Relaxed structures: InGaTe3

In InGaTe3, every Te atom was replaced by S or Se. Each began in the structure of InGaTe3, and the atoms and the lattice relaxed within its symmetry.

InGaTe3 (R3m), unstable to distortion according to a learned potential, relaxed in r2SCAN+D3(BJ) (VASP):
{"group": "R3m", "cell": {"a": 4.161, "c": 28.539}, "sites": [["Ga", "3a", 0, 0, 0.4012], ["In", "3a", 0, 0, 0.6015], ["Te", "3a", 0, 0, 0.0027], ["Te", "3a", 0, 0, 0.2133], ["Te", "3a", 0, 0, 0.7812]]}

InGaTe3 (R3m), unstable to distortion according to a learned potential, relaxed in rev-vdW-DF2 (VASP):
{"group": "R3m", "cell": {"a": 4.216, "c": 27.992}, "sites": [["Ga", "3a", 0, 0, 0.5979], ["In", "3a", 0, 0, 0.3992], ["Te", "3a", 0, 0, 0.2158], ["Te", "3a", 0, 0, 0.7899], ["Te", "3a", 0, 0, 0.9972]]}

InGaTe3 (R3m), unstable to distortion according to a learned potential, relaxed in BEEF-vdW (VASP):
{"group": "R3m", "cell": {"a": 4.272, "c": 29.046}, "sites": [["Ga", "3a", 0, 0, 0.4018], ["In", "3a", 0, 0, 0.6013], ["Te", "3a", 0, 0, 0.0022], ["Te", "3a", 0, 0, 0.2131], ["Te", "3a", 0, 0, 0.7816]]}

InGaS3 (R3m), unstable to distortion according to a learned potential, relaxed in rev-vdW-DF2 (VASP):
{"group": "R3m", "cell": {"a": 3.686, "c": 26.344}, "sites": [["Ga", "3a", 0, 0, 0.5989], ["In", "3a", 0, 0, 0.3984], ["S", "3a", 0, 0, 0.2243], ["S", "3a", 0, 0, 0.782], ["S", "3a", 0, 0, 0.9965]]}

InGaS3 (R3m), unstable to distortion according to a learned potential, relaxed in BEEF-vdW (VASP):
{"group": "R3m", "cell": {"a": 3.724, "c": 28.055}, "sites": [["Ga", "3a", 0, 0, 0.3979], ["In", "3a", 0, 0, 0.6046], ["S", "3a", 0, 0, 0.0033], ["S", "3a", 0, 0, 0.2245], ["S", "3a", 0, 0, 0.7697]]}

InGaSe3 (R3m), unstable to distortion according to a learned potential, relaxed in r2SCAN+D3(BJ) (VASP):
{"group": "R3m", "cell": {"a": 3.83, "c": 27.73}, "sites": [["Ga", "3a", 0, 0, 0.5998], ["In", "3a", 0, 0, 0.3977], ["Se", "3a", 0, 0, 0.2241], ["Se", "3a", 0, 0, 0.7817], ["Se", "3a", 0, 0, 0.9968]]}

InGaSe3 (R3m), unstable to distortion according to a learned potential, relaxed in rev-vdW-DF2 (VASP):
{"group": "R3m", "cell": {"a": 3.877, "c": 27.12}, "sites": [["Ga", "3a", 0, 0, 0.4018], ["In", "3a", 0, 0, 0.6009], ["Se", "3a", 0, 0, 0.0032], ["Se", "3a", 0, 0, 0.2147], ["Se", "3a", 0, 0, 0.7795]]}

InGaSe3 (R3m), unstable to distortion according to a learned potential, relaxed in BEEF-vdW (VASP):
{"group": "R3m", "cell": {"a": 3.915, "c": 29.385}, "sites": [["Ga", "3a", 0, 0, 0.3981], ["In", "3a", 0, 0, 0.6044], ["Se", "3a", 0, 0, 0.0029], ["Se", "3a", 0, 0, 0.2225], ["Se", "3a", 0, 0, 0.7722]]}
